Relaxed structures: Zr2Ti3VC6

In Zr2Ti3VC6, one Zr atom in 8 was replaced by Hf or Ta. All runs used one cell of 48 atoms, in which the atoms and the lattice relaxed.

Zr2Ti3VC6 (P4/mmm), relaxed in PBEsol:
{"group": "P4/mmm", "cell": {"a": 3.132, "c": 13.143}, "sites": [["C", "1a", 0, 0, 0], ["C", "1d", 0.5, 0.5, 0.5], ["C", "2g", 0, 0, 0.3286], ["C", "2h", 0.5, 0.5, 0.1537], ["Ti", "1b", 0, 0, 0.5], ["Ti", "2g", 0, 0, 0.157], ["V", "1c", 0.5, 0.5, 0], ["Zr", "2h", 0.5, 0.5, 0.3281]]}

Zr2Ti3VC6 (P4/mmm), relaxed in HSE06:
{"group": "P4/mmm", "cell": {"a": 3.142, "c": 13.161}, "sites": [["C", "1a", 0, 0, 0], ["C", "1d", 0.5, 0.5, 0.5], ["C", "2g", 0, 0, 0.328], ["C", "2h", 0.5, 0.5, 0.1527], ["Ti", "1b", 0, 0, 0.5], ["Ti", "2g", 0, 0, 0.1564], ["V", "1c", 0.5, 0.5, 0], ["Zr", "2h", 0.5, 0.5, 0.3278]]}

Hf substituting for Zr in Zr2Ti3VC6 (P4/mmm), 1 in 8, relaxed in r2SCAN:
{"group": "I4mm", "cell": {"a": 6.313, "c": 26.469}, "sites": [["C", "2a", 0, 0, 0.0001], ["C", "2a", 0, 0, 0.1733], ["C", "2a", 0, 0, 0.3266], ["C", "2a", 0, 0, 0.5006], ["C", "2a", 0, 0, 0.6728], ["C", "2a", 0, 0, 0.8265], ["C", "4b", 0, 0.5, 0.0001], ["C", "4b", 0, 0.5, 0.1733], ["C", "4b", 0, 0.5, 0.3266], ["C", "8c", 0.2486, 0.2486, 0.5858], ["C", "8c", 0.2499, 0.2499, 0.7499], ["C", "8c", 0.25, 0.25, 0.4143], ["Hf", "2a", 0, 0, 0.586], ["Ti", "8c", 0.2497, 0.2497, 0.6717], ["Ti", "8c", 0.2498, 0.2498, 0.5002], ["Ti", "8c", 0.2499, 0.2499, 0.3281], ["V", "2a", 0, 0, 0.2499], ["V", "2a", 0, 0, 0.7498], ["V", "4b", 0, 0.5, 0.2499], ["Zr", "2a", 0, 0, 0.0861], ["Zr", "2a", 0, 0, 0.4142], ["Zr", "2a", 0, 0, 0.914], ["Zr", "4b", 0, 0.5, 0.0861], ["Zr", "4b", 0, 0.5, 0.414]]}

Hf substituting for Zr in Zr2Ti3VC6 (P4/mmm), 1 in 8, relaxed in PBEsol:
{"group": "I4mm", "cell": {"a": 6.258, "c": 26.269}, "sites": [["C", "2a", 0, 0, 0.0001], ["C", "2a", 0, 0, 0.1731], ["C", "2a", 0, 0, 0.3269], ["C", "2a", 0, 0, 0.5005], ["C", "2a", 0, 0, 0.6726], ["C", "2a", 0, 0, 0.8268], ["C", "4b", 0, 0.5, 0.0001], ["C", "4b", 0, 0.5, 0.1731], ["C", "4b", 0, 0.5, 0.3269], ["C", "8c", 0.2488, 0.2488, 0.5857], ["C", "8c", 0.2499, 0.2499, 0.7499], ["C", "8c", 0.25, 0.25, 0.4144], ["Hf", "2a", 0, 0, 0.586], ["Ti", "8c", 0.2498, 0.2498, 0.6714], ["Ti", "8c", 0.2499, 0.2499, 0.5002], ["Ti", "8c", 0.25, 0.25, 0.3285], ["V", "2a", 0, 0, 0.25], ["V", "2a", 0, 0, 0.7498], ["V", "4b", 0, 0.5, 0.2499], ["Zr", "2a", 0, 0, 0.086], ["Zr", "2a", 0, 0, 0.4142], ["Zr", "2a", 0, 0, 0.914], ["Zr", "4b", 0, 0.5, 0.086], ["Zr", "4b", 0, 0.5, 0.4141]]}

Hf substituting for Zr in Zr2Ti3VC6 (P4/mmm), 1 in 8, relaxed in HSE06:
{"group": "I4mm", "cell": {"a": 6.28, "c": 26.308}, "sites": [["C", "2a", 0, 0, 0.0001], ["C", "2a", 0, 0, 0.1736], ["C", "2a", 0, 0, 0.3264], ["C", "2a", 0, 0, 0.5004], ["C", "2a", 0, 0, 0.6732], ["C", "2a", 0, 0, 0.8263], ["C", "4b", 0, 0.5, 0.0001], ["C", "4b", 0, 0.5, 0.1736], ["C", "4b", 0, 0.5, 0.3263], ["C", "8c", 0.2491, 0.2491, 0.586], ["C", "8c", 0.25, 0.25, 0.7499], ["C", "8c", 0.25, 0.25, 0.414], ["Hf", "2a", 0, 0, 0.5861], ["Ti", "8c", 0.2498, 0.2498, 0.6717], ["Ti", "8c", 0.2499, 0.2499, 0.5001], ["Ti", "8c", 0.2499, 0.2499, 0.3282], ["V", "2a", 0, 0, 0.25], ["V", "2a", 0, 0, 0.7499], ["V", "4b", 0, 0.5, 0.2499], ["Zr", "2a", 0, 0, 0.0861], ["Zr", "2a", 0, 0, 0.4141], ["Zr", "2a", 0, 0, 0.9139], ["Zr", "4b", 0, 0.5, 0.0861], ["Zr", "4b", 0, 0.5, 0.4139]]}

Ta substituting for Zr in Zr2Ti3VC6 (P4/mmm), 1 in 8, relaxed in r2SCAN:
{"group": "I4mm", "cell": {"a": 6.297, "c": 26.443}, "sites": [["C", "2a", 0, 0, 0.0004], ["C", "2a", 0, 0, 0.173], ["C", "2a", 0, 0, 0.3268], ["C", "2a", 0, 0, 0.5022], ["C", "2a", 0, 0, 0.6711], ["C", "2a", 0, 0, 0.8263], ["C", "4b", 0, 0.5, 0.0003], ["C", "4b", 0, 0.5, 0.173], ["C", "4b", 0, 0.5, 0.3266], ["C", "8c", 0.2448, 0.2448, 0.5857], ["C", "8c", 0.2498, 0.2498, 0.7498], ["C", "8c", 0.2499, 0.2499, 0.4149], ["Ta", "2a", 0, 0, 0.5856], ["Ti", "8c", 0.2491, 0.2491, 0.6716], ["Ti", "8c", 0.2497, 0.2497, 0.328], ["Ti", "8c", 0.25, 0.25, 0.0001], ["V", "2a", 0, 0, 0.2499], ["V", "2a", 0, 0, 0.7497], ["V", "4b", 0, 0.5, 0.2499], ["Zr", "2a", 0, 0, 0.0862], ["Zr", "2a", 0, 0, 0.4145], ["Zr", "2a", 0, 0, 0.9138], ["Zr", "4b", 0, 0.5, 0.086], ["Zr", "4b", 0, 0.5, 0.414]]}

Ta substituting for Zr in Zr2Ti3VC6 (P4/mmm), 1 in 8, relaxed in PBEsol:
{"group": "I4mm", "cell": {"a": 6.244, "c": 26.239}, "sites": [["C", "2a", 0, 0, 0.0003], ["C", "2a", 0, 0, 0.1729], ["C", "2a", 0, 0, 0.3271], ["C", "2a", 0, 0, 0.502], ["C", "2a", 0, 0, 0.671], ["C", "2a", 0, 0, 0.8266], ["C", "4b", 0, 0.5, 0.0003], ["C", "4b", 0, 0.5, 0.1727], ["C", "4b", 0, 0.5, 0.3269], ["C", "8c", 0.2452, 0.2452, 0.5857], ["C", "8c", 0.2498, 0.2498, 0.7498], ["C", "8c", 0.2499, 0.2499, 0.4149], ["Ta", "2a", 0, 0, 0.5856], ["Ti", "8c", 0.2492, 0.2492, 0.6712], ["Ti", "8c", 0.2498, 0.2498, 0.3284], ["Ti", "8c", 0.2499, 0.2499, 0.5002], ["V", "2a", 0, 0, 0.25], ["V", "2a", 0, 0, 0.7496], ["V", "4b", 0, 0.5, 0.2499], ["Zr", "2a", 0, 0, 0.0861], ["Zr", "2a", 0, 0, 0.4146], ["Zr", "2a", 0, 0, 0.9139], ["Zr", "4b", 0, 0.5, 0.0859], ["Zr", "4b", 0, 0.5, 0.4141]]}

Ta substituting for Zr in Zr2Ti3VC6 (P4/mmm), 1 in 8, relaxed in HSE06:
{"group": "I4mm", "cell": {"a": 6.264, "c": 26.272}, "sites": [["C", "2a", 0, 0, 0.0003], ["C", "2a", 0, 0, 0.1733], ["C", "2a", 0, 0, 0.3266], ["C", "2a", 0, 0, 0.5021], ["C", "2a", 0, 0, 0.6715], ["C", "2a", 0, 0, 0.826], ["C", "4b", 0, 0.5, 0.0003], ["C", "4b", 0, 0.5, 0.1732], ["C", "4b", 0, 0.5, 0.3264], ["C", "8c", 0.2452, 0.2452, 0.5859], ["C", "8c", 0.2498, 0.2498, 0.7498], ["C", "8c", 0.2499, 0.2499, 0.4147], ["Ta", "2a", 0, 0, 0.5857], ["Ti", "8c", 0.2491, 0.2491, 0.6716], ["Ti", "8c", 0.2497, 0.2497, 0.3281], ["Ti", "8c", 0.2499, 0.2499, 0.0001], ["V", "2a", 0, 0, 0.25], ["V", "2a", 0, 0, 0.7498], ["V", "4b", 0, 0.5, 0.25], ["Zr", "2a", 0, 0, 0.0862], ["Zr", "2a", 0, 0, 0.4144], ["Zr", "2a", 0, 0, 0.9137], ["Zr", "4b", 0, 0.5, 0.086], ["Zr", "4b", 0, 0.5, 0.4139]]}
